Li2CoTi3O8 (R-3m)

The starting structure is Materials Project mp-754780.

Method
VASP relaxed the atoms and the lattice in PBE+U, with PBE PAW potentials (Li_sv, O, Ti_pv, Co), a 520 eV cutoff, Gaussian smearing of 0.05 eV, U = 3.32 eV on Co d and 5×5×5 k-points along the computed cell's own vectors. r2SCAN was run once at that geometry, with no U, from the same starting spins. The spins are collinear and spin–orbit coupling is left out, so no moment has an orbital part. An atom's moment is the part within a sphere round it, so the atoms' moments needn't add up to the cell's. In a test, such moments on V to Ni lay typically 0.2 to 0.4 μB from measured ordered moments. In a test, a search of spin orders like the one below ended with antiparallel spins for three in four known antiferromagnets, and with parallel ones for seven in eight ferromagnets.

Computing times, on virtual CPUs of a shared server
Method | k-points | Work | Runs | Total CPU time
PBE+U (VASP) | 5×5×5 | 1 cell of 28 atoms, relaxed | 7 | 5.5 h
r2SCAN (VASP) | 5×5×5 | 1 cell of 28 atoms, fixed geometry | 1 | 1.8 h
A total includes any relaxation, mostly from another method's geometry, and further runs for band edges, spin states, other properties or references, whose cells and meshes can differ.

A machine-learned potential finds that the relaxed structure, once disturbed, distorts and gains about 5 meV per atom or more. The PBE+U formation energy is against the pure elements, each relaxed by the same method but with no U on Co. It includes the fitted corrections of Wang et al. (2021) that the Materials Project uses: −0.687 eV for each O and −1.638 eV for each Co. In a test on known compounds, such values lay typically 0.05 eV per atom from measured enthalpies, and over 0.18 in one case of ten. It doesn't show whether the crystal is stable against other compounds.

Results
Property | Method and value
Net spin moment of the 28-atom cell | PBE+U gives 0.00 μB, r2SCAN gives 0.00 μB
Formation energy | PBE+U gives −2.955 eV/atom
Volume | PBE+U gives 10.81 Å³ per atom

In PBE+U the state given has antiparallel spins that cancel, and a gap at the computed k-points. Its spins started with sizes of 4 μB on Co. The cell was doubled to hold this order. The crystal was first relaxed from a start with parallel spins, and two other patterns of signs were then tried at that geometry. The lower lay 4 meV per atom of Co below the first state, so it was relaxed in its turn and is the one given. The first had parallel spins, with a net moment of 6.00 μB for this cell. So small a difference leaves the true order open. The relaxation kept the symmetry of the atoms and their starting spins. Any distortions of under 0.02 Å were then averaged out.

Structure
The crystal is trigonal (R-3m). Its 28-atom cell in POSCAR format:
Li2CoTi3O8
1.0
5.9726 0 0
2.9863 5.1724 0
2.9863 -1.7241 9.7978
Li O Ti Co
4 16 6 2
Direct
0.8804 0.0598 0.1794
0.1196 0.4402 0.3206
0.8804 0.5598 0.6794
0.1196 0.9402 0.8206
0.739 0.1305 0.3915
0.7471 0.8973 0.6085
0.7471 0.3556 0.6085
0.2889 0.3556 0.6085
0.7111 0.1444 0.8915
0.2529 0.1444 0.8915
0.2529 0.6027 0.8915
0.261 0.3695 0.1085
0.739 0.6305 0.8915
0.7471 0.3973 0.1085
0.7471 0.8556 0.1085
0.2889 0.8556 0.1085
0.7111 0.6444 0.3915
0.2529 0.6444 0.3915
0.2529 0.1027 0.3915
0.261 0.8695 0.6085
0 0 0.5
0.5 0 0.5
0.5 0.5 0.5
0 0.5 0
0.5 0.5 0
0.5 0 0
0.5 0.25 0.75
0.5 0.75 0.25

Spin moments in μB, in the same order of atoms:
PBE+U: 0.00 0.00 0.00 0.00 0.00 0.03 0.03 0.03 0.03 0.03 0.03 0.00 0.00 −0.03 −0.03 −0.03 −0.03 −0.03 −0.03 0.00 0.00 0.00 0.00 0.00 0.00 0.00 2.68 −2.68
r2SCAN: 0.00 0.00 0.00 0.00 0.00 0.04 0.04 0.04 0.04 0.04 0.04 0.00 0.00 −0.04 −0.04 −0.04 −0.04 −0.04 −0.04 0.00 0.00 0.00 0.00 0.00 0.00 0.00 2.65 −2.65